Hexagonal AgAu4Sb from first principles

AgAu4Sb was built from AgCu4In (P-6m2; itself made from Ni2In by substitution) by replacing Cu by Au, then replacing In by Sb.

The geometry is from PBEsol (GPAW, 550 eV cutoff) under symmetry constraints. Values from the machine-learned potential PET-OMat-S and PBE (VASP) follow a separate relaxation.

Computing times, on virtual CPUs of a shared server
Method | k-points | One run
PBEsol (GPAW) | 9×9×6 | 1.7 min on 2 CPUs
PBE (VASP) | 9×9×6 | not given
revTPSS (VASP) | 9×9×6 | not given
PET-OMat-S | n/a | under 1 s on 1 CPU
One run is the wall time to compute the 6-atom cell from scratch, at fixed geometry with those k-points, plus any analysis of its bands, orbitals and charges, which differs between methods.

A machine-learned potential finds that this structure, once disturbed, distorts and gains at least 25 meV per atom. The density of states is a broadened average over interpolated bands, and can be 20% or more from the value at the Fermi level itself.

The crystal is hexagonal (P-6m2). Its primitive cell in fractional coordinates:
a, b, c = 4.762, 4.762, 5.653 Å; α, β, γ = 90°, 90°, 120°
Au 0 0 0.2559
Au 0 0 0.7441
Au 0.6667 0.3333 0.5
Au 0.3333 0.6667 0
Ag 0.3333 0.6667 0.5
Sb 0.6667 0.3333 0

Property | Method and value
Formation energy (eV/atom) | PBEsol gives 0.033, PET-OMat-S gives 0.024, PBE gives 0.032
Volume per atom (Å³) | PBEsol gives 18.50, PET-OMat-S gives 19.44, PBE gives 19.44
Density of states at E_F (states/eV per atom) | PBEsol gives 0.31, PBE gives 0.32

It has no band gap in PBEsol. Local-orbital BLYP in the program SIESTA disagrees on the volume per atom, giving 21.05 Å³.

At 0 K, PET-OMat-S finds a vibration that is very soft or unstable. In PBEsol it is unstable against its elements.